Relaxed structures: Y3BiTe2

In Y3BiTe2, one Y atom in 15 (site 2 of 2) was replaced by Sc, La or Gd. All runs used one cell of 30 atoms, in which the atoms and the lattice relaxed.

Y3BiTe2 (C2/m), relaxed in PBEsol:
{"group": "C2/m", "cell": {"a": 7.498, "b": 12.994, "c": 4.348, "beta": 125.18}, "sites": [["Bi", "2d", 0, 0.5, 0.5], ["Te", "4h", 0, 0.1665, 0.5], ["Y", "2a", 0, 0, 0], ["Y", "4g", 0, 0.3329, 0]]}

Sc substituting for Y (site 2 of 2) in Y3BiTe2 (C2/m), 1 in 15, relaxed in PBEsol:
30
Lattice="-6.5043 3.0674 6.4818 6.5043 -3.0674 6.4818 8.6551 6.0982 0" pbc="T T T"
Y 0.039 0 0.049
Y 2.117 3.052 2.114
Te 2.236 -0.002 2.222
Y 6.486 3.045 2.182
Te 6.484 6.101 2.158
Y -0.004 0.009 4.311
Sc 4.333 -0.007 4.331
Te 4.277 2.967 4.322
Te 8.66 3.042 4.326
Te 0.004 3.081 4.325
Y 4.317 6.057 4.314
Bi 2.231 -0.001 6.42
Bi 6.435 -0.013 6.42
Y 6.483 3.045 6.468
Y 10.837 3.039 6.468
Y -2.172 3.06 6.472
Y 2.122 3.053 6.531
Bi -2.172 6.117 6.481
Bi 2.156 6.109 6.493
Bi 6.484 6.101 6.481
Y 0.044 0 8.595
Te 8.66 3.042 8.626
Te 4.332 3.05 8.64
Y 4.333 -0.007 8.66
Te -0.075 3.054 8.703
Y 4.33 6.106 8.663
Te 2.158 -0.029 10.807
Y 2.165 3.044 10.793
Y 6.499 3.094 10.796
Te 6.539 6.184 10.804

Sc substituting for Y (site 2 of 2) in Y3BiTe2 (C2/m), 1 in 15, relaxed in r2SCAN:
30
Lattice="-6.5911 3.111 6.5762 6.5911 -3.111 6.5762 8.7674 6.1782 0" pbc="T T T"
Y 0.029 0.001 0.036
Y 2.15 3.092 2.135
Y 6.572 3.082 2.188
Te 6.57 6.18 2.198
Te 2.258 -0.001 2.254
Y 0 0.007 4.394
Sc 4.39 -0.009 4.426
Te 4.345 3.013 4.377
Te -0.002 3.119 4.38
Te 8.774 3.08 4.38
Y 4.375 6.144 4.398
Bi 2.251 -0.002 6.521
Bi 6.529 -0.016 6.521
Bi 10.975 -0.02 6.575
Y -2.201 3.102 6.569
Y 2.159 3.093 6.612
Y 6.569 3.082 6.565
Y 10.978 3.079 6.565
Bi 2.183 6.191 6.586
Bi 6.572 6.181 6.575
Y 0.039 0.001 8.712
Y 4.39 -0.009 8.76
Te -0.069 3.095 8.83
Te 4.386 3.092 8.774
Te 8.774 3.08 8.763
Y 4.384 6.19 8.765
Te 2.19 -0.025 10.956
Y 2.188 3.087 10.97
Y 6.582 3.127 10.975
Te 6.611 6.259 10.953

Sc substituting for Y (site 2 of 2) in Y3BiTe2 (C2/m), 1 in 15, relaxed in HSE06:
30
Lattice="-6.5684 3.0998 6.5423 6.5684 -3.0998 6.5423 8.7333 6.1473 0" pbc="T T T"
Y 0.035 -0.001 0.044
Bi 4.369 3.074 0
Y 2.136 3.081 2.122
Te 2.259 -0.002 2.248
Y 6.55 3.068 2.183
Te 6.542 6.151 2.184
Y -0.004 0.007 4.365
Sc 4.374 -0.01 4.402
Te 4.322 2.991 4.354
Te 0.001 3.107 4.358
Te 8.741 3.063 4.359
Y 4.359 6.113 4.37
Bi 2.248 -0.002 6.482
Bi 6.5 -0.018 6.482
Y -2.194 3.089 6.527
Y 6.546 3.068 6.529
Y 10.935 3.059 6.529
Bi 2.172 6.163 6.549
Bi 6.544 6.152 6.542
Y 2.145 3.08 6.586
Y 0.044 -0.002 8.664
Y 4.374 -0.01 8.726
Te 4.371 3.075 8.726
Te 8.741 3.063 8.717
Y 4.363 6.158 8.725
Te -0.08 3.081 8.791
Te 2.178 -0.028 10.9
Y 2.184 3.072 10.908
Y 6.554 3.114 10.913
Te 6.591 6.235 10.897

La substituting for Y (site 2 of 2) in Y3BiTe2 (C2/m), 1 in 15, relaxed in PBEsol:
30
Lattice="-6.5537 3.0864 6.5166 6.5537 -3.0864 6.5166 8.7191 6.1322 0" pbc="T T T"
Bi 4.354 3.066 0.006
Te 2.098 -0.005 2.099
Y 2.213 3.065 2.225
Y 6.552 3.057 2.162
Te 6.539 6.136 2.171
La 4.365 -0.008 4.309
Te -0.016 3.047 4.35
Te 8.725 3.058 4.344
Te 4.412 3.157 4.346
Y 8.722 6.121 4.348
Y 4.363 6.19 4.347
Y -2.188 3.078 6.534
Y 2.219 3.068 6.47
Y 6.556 3.061 6.53
Y 10.894 3.055 6.53
Bi 2.171 6.144 6.503
Bi 6.542 6.137 6.523
Bi 2.13 -0.007 6.572
Bi 6.601 -0.01 6.572
Te 0.078 3.075 8.616
Y 4.365 -0.008 8.684
Te 4.357 3.066 8.687
Te 8.725 3.058 8.706
Y 4.344 6.145 8.678
Y 8.683 6.137 8.742
Te 2.193 0.023 10.866
Y 6.533 3.012 10.864
Y 2.174 3.081 10.865
Te 6.484 6.046 10.863
Y 8.677 6.135 12.986

La substituting for Y (site 2 of 2) in Y3BiTe2 (C2/m), 1 in 15, relaxed in r2SCAN:
30
Lattice="-6.6393 3.1272 6.6142 6.6393 -3.1272 6.6142 8.8355 6.2186 0" pbc="T T T"
Bi 4.414 3.108 0.002
Te 2.124 -0.006 2.139
Y 2.245 3.103 2.231
Y 6.63 3.099 2.178
Te 6.624 6.223 2.213
La 4.423 -0.007 4.386
Te -0.016 3.094 4.406
Te 8.841 3.102 4.401
Te 4.461 3.203 4.405
Y 8.841 6.21 4.436
Y 4.414 6.272 4.435
Y -2.216 3.12 6.642
Y 2.245 3.108 6.571
Y 6.638 3.106 6.624
Y 11.043 3.098 6.624
Bi 2.201 6.229 6.609
Bi 6.627 6.224 6.616
Bi 2.159 -0.008 6.67
Bi 6.687 -0.006 6.67
Y 4.423 -0.007 8.789
Te 0.083 3.119 8.754
Te 4.418 3.109 8.827
Te 8.841 3.102 8.837
Y 4.412 6.233 8.792
Y 8.797 6.228 8.845
Te 2.222 0.019 11.02
Y 2.201 3.121 11.05
Y 6.628 3.06 11.049
Te 6.581 6.129 11.019
Y 8.797 6.223 13.185

La substituting for Y (site 2 of 2) in Y3BiTe2 (C2/m), 1 in 15, relaxed in HSE06:
30
Lattice="-6.6175 3.1164 6.5809 6.6175 -3.1164 6.5809 8.8016 6.1867 0" pbc="T T T"
Te 2.111 -0.008 2.125
Y 2.239 3.081 2.23
Y 6.602 3.078 2.171
Te 6.6 6.19 2.202
La 4.407 -0.009 4.361
Te -0.023 3.079 4.386
Te 8.808 3.084 4.379
Te 4.448 3.189 4.383
Y 4.394 6.243 4.409
Y 8.813 6.177 4.409
Y 2.241 3.089 6.531
Bi 2.147 -0.01 6.64
Bi 6.668 -0.009 6.64
Bi 11.012 -0.023 6.581
Y -2.21 3.107 6.62
Y 6.609 3.086 6.589
Y 11.007 3.082 6.589
Bi 2.191 6.201 6.578
Bi 6.604 6.191 6.581
Y 4.407 -0.009 8.739
Te 0.086 3.106 8.706
Te 4.399 3.094 8.783
Te 8.808 3.084 8.791
Y 4.397 6.207 8.752
Y 8.76 6.203 8.811
Te 2.22 0.019 10.966
Y 6.605 3.042 10.99
Y 2.185 3.107 10.99
Te 6.551 6.096 10.964
Y 8.758 6.195 13.112

Gd substituting for Y (site 2 of 2) in Y3BiTe2 (C2/m), 1 in 15, spin-polarized, relaxed in PBEsol:
30
Lattice="-6.5344 3.08 6.5006 6.5344 -3.08 6.5006 8.6918 6.1158 0" pbc="T T T"
Bi 4.345 3.058 0
Te 2.157 -0.004 2.149
Y 2.179 3.063 2.183
Y 6.524 3.053 2.168
Te 6.516 6.12 2.166
Gd 4.352 -0.009 4.315
Te 8.698 3.049 4.335
Te -0.008 3.062 4.337
Te 4.358 3.075 4.337
Y 4.341 6.132 4.33
Y 8.693 6.113 4.332
Bi 2.167 -0.004 6.511
Bi 6.537 -0.013 6.511
Y 10.87 3.045 6.505
Y -2.182 3.071 6.504
Y 2.178 3.063 6.491
Y 6.527 3.053 6.505
Bi 2.164 6.129 6.498
Bi 6.517 6.12 6.501
Te 0.013 3.066 8.65
Y 4.352 -0.009 8.673
Te 8.698 3.049 8.67
Te 4.345 3.058 8.666
Y 4.338 6.126 8.668
Y 8.683 6.115 8.683
Te 2.178 0 10.838
Y 6.521 3.046 10.831
Y 2.169 3.065 10.832
Te 6.503 6.103 10.837
Y 8.683 6.115 12.992

Gd substituting for Y (site 2 of 2) in Y3BiTe2 (C2/m), 1 in 15, spin-polarized, relaxed in r2SCAN:
30
Lattice="-6.6184 3.121 6.5963 6.6184 -3.121 6.5963 8.804 6.1984 0" pbc="T T T"
Bi 4.402 3.099 0
Te 2.185 -0.005 2.19
Y 2.206 3.101 2.191
Y 6.605 3.093 2.182
Te 6.6 6.203 2.205
Gd 4.408 -0.009 4.4
Te -0.009 3.104 4.393
Te 4.41 3.117 4.393
Te 8.81 3.09 4.392
Y 4.395 6.215 4.416
Y 8.805 6.197 4.417
Bi 2.195 -0.005 6.607
Bi 6.621 -0.012 6.607
Y -2.21 3.112 6.604
Y 2.206 3.102 6.588
Y 6.607 3.094 6.597
Y 11.013 3.087 6.597
Bi 2.192 6.212 6.597
Bi 6.6 6.203 6.597
Y 4.408 -0.009 8.776
Te 0.013 3.108 8.786
Te 4.402 3.099 8.802
Te 8.81 3.09 8.803
Y 4.397 6.209 8.778
Y 8.796 6.201 8.788
Te 2.207 0 10.989
Y 2.197 3.105 11.013
Y 6.607 3.087 11.012
Te 6.592 6.185 10.989
Y 8.796 6.2 13.184

Gd substituting for Y (site 2 of 2) in Y3BiTe2 (C2/m), 1 in 15, spin-polarized, relaxed in HSE06:
30
Lattice="-6.595 3.1051 6.5653 6.595 -3.1051 6.5653 8.7773 6.1763 0" pbc="T T T"
Te 2.174 -0.004 2.175
Y 2.202 3.086 2.191
Y 6.583 3.08 2.177
Te 6.581 6.179 2.195
Y 0.004 -0.002 4.39
Gd 4.393 -0.007 4.378
Te -0.01 3.09 4.374
Te 4.399 3.109 4.372
Te 8.782 3.081 4.372
Y 4.383 6.192 4.391
Bi 2.182 -0.004 6.579
Bi 6.605 -0.009 6.579
Bi 10.982 -0.016 6.565
Y -2.202 3.098 6.578
Y 2.204 3.089 6.553
Y 6.584 3.082 6.565
Y 10.981 3.08 6.565
Bi 2.187 6.187 6.567
Bi 6.583 6.179 6.565
Y 4.393 -0.007 8.733
Te 0.018 3.096 8.74
Y 4.386 6.188 8.742
Y -0.011 0.006 8.756
Te 4.389 3.089 8.76
Te 8.782 3.081 8.759
Te 2.202 0.001 10.939
Te 6.571 6.159 10.937
Y 2.188 3.094 10.955
Y 6.586 3.076 10.957
Y 8.765 6.179 13.118
